HfZr2CrC4 (C2/m)

HfZr2CrC4 was modelled from HfTi2CrC4 (C2/m; itself made from TiNbC2 by substitution) by replacing Ti by Zr.

The geometry is from r2SCAN (500 eV cutoff) under symmetry constraints. Values from the hybrid HSE06 and PBEsol follow a separate relaxation.

Computing times, on virtual CPUs of a shared AMD EPYC server
Method | k-points | One run
r2SCAN | 12×12×7 | 2.7 min on 2 CPUs
PBEsol | 12×12×7 | 3.3 min on 1 CPU
HSE06 | 10×10×6 | 1.9 min on 12 CPUs
PBEsol+DMFT (w2dynamics) | 12×12×6 | not given
One run is the wall time to compute the 8-atom cell from scratch, at fixed geometry with those k-points, plus any analysis of its bands, orbitals and charges, which differs between methods. DMFT's k-points and times are for primitive cells, which can have fewer atoms, and one run covers its bands and all the iterations of its loop.

r2SCAN tends to overstate a metal's moments. The formation energy's elemental references include diamond-cubic C. HSE06 tends to make a metal's bands too wide and its moments too large, so a GGA is often nearer to measurement. The density of states is a broadened average over interpolated bands, and can be 20% or more from the value at the Fermi level itself. Bulk HfZr2CrC4 was computed with parallel spins. At its relaxed geometry under PBEsol, the lower of two antiparallel starts ends about 20 meV per magnetic atom higher, and no other order was tried. That test may not hold for r2SCAN, which finds much larger moments.

The crystal is monoclinic (C2/m). Its primitive cell in POSCAR format:
HfZr2CrC4
1.0
5.3232 -1.6336 0.0164
5.3232 1.6336 0.0164
-0.9566 0 5.4887
C Zr Cr Hf
4 2 1 1
Direct
0.8788 0.8788 0.6324
0.6169 0.6169 0.8815
0.3831 0.3831 0.1185
0.1212 0.1212 0.3676
0.2489 0.2489 0.7528
0.7511 0.7511 0.2472
0 0 0
0.5 0.5 0.5

At 0 K, PBEsol finds no imaginary vibration at the zone centre, though the machine-learned potential MACE-MPA-0 finds it unstable, with imaginary vibration in a supercell of 64 atoms (down to 41i cm⁻¹).

Property | r2SCAN | HSE06 | PBEsol
Formation energy (eV/atom) | −0.701 | −0.586 | −0.582
Spin moment per atom (μB) | 0.24 | 0.25 | 0.18
Volume per atom (Å³) | 11.94 | 11.88 | 11.51
Density of states at E_F (states/eV per atom) | 0.26 | 0.19 | 0.38

It has no band gap in r2SCAN, and the states at the Fermi level are mainly C p and Cr d. It has none in HSE06 either. Dynamical mean-field theory (PBEsol+DMFT in w2dynamics; U = 4.5 eV and J = 0.7 eV on Cr d) describes the paramagnet at 600 K. Such results depend on U and J. The paramagnet is a metal whose quasiparticles are damped, so its mass enhancement is rough. It has a mass enhancement of 2.8 and unscreened d moments of up to 1.5 μB.